In4ScAl3N8 (Cm)

In4ScAl3N8 was modelled from In4GaAl3N8 (Cm; itself made from AlN by substitution) by replacing Ga by Sc.

The geometry is from PBE (VASP, 520 eV cutoff) under symmetry constraints. Values from the machine-learned potential PET-MAD-S 1.6 follow a separate relaxation.

Computing times, on virtual CPUs of a shared server
Method | k-points | One run
PBE (VASP) | 7×5×7 | 4.7 min on 4 CPUs
PET-MAD-S 1.6 | n/a | under 1 s on 1 CPU
One run is the wall time to compute the 16-atom cell from scratch, at fixed geometry with those k-points, plus any analysis of its bands, orbitals and charges, which differs between methods.

Monoclinic, Cm (No. 8), with a = 22.468 Å, b = 3.382 Å, c = 5.949 Å, β = 104.6°
N 2a (0.2792, 0, 0.918), 2a (0.9074, 0, 0.271), 2a (0.7855, 0, 0.477), 2a (0.4025, 0, 0.704), 2a (0.5194, 0, 0.209), 2a (0.1673, 0, 0.493), 2a (0.0247, 0, 0.669), 2a (0.6525, 0, 0.991)
Al 2a (0.8748, 0, 0.541), 2a (0.2558, 0, 0.588), 2a (0.9952, 0, 0.339)
Sc 2a (0.4986, 0, 0.826)
In 2a (0.3782, 0, 0.042), 2a (0.7518, 0, 0.093), 2a (0.6220, 0, 0.300), 2a (0.1252, 0, 0.778)

Sc has 4 N at 2.09 to 2.21 Å; Al has 4 N at 1.90 to 1.99 Å; In has 4 N at 2.11 to 2.23 Å.

At 0 K, PET-MAD-S 1.6 finds no imaginary vibration in a supercell of 32 atoms.

Property | PBE | PET-MAD-S 1.6
Band gap (eV) | 0.98 | n/a
Formation energy (eV/atom) | −0.611 | −0.847
Volume per atom (Å³) | 13.67 | 13.31
Bulk modulus (GPa) | n/a | 163
Harmonic-mean electron mass (m_e) | 0.165 | n/a
Harmonic-mean hole mass (m_e) | 0.50 | n/a

In PBE the gap is direct; the valence edge is mainly N p; the conduction edge is mainly N s and In s.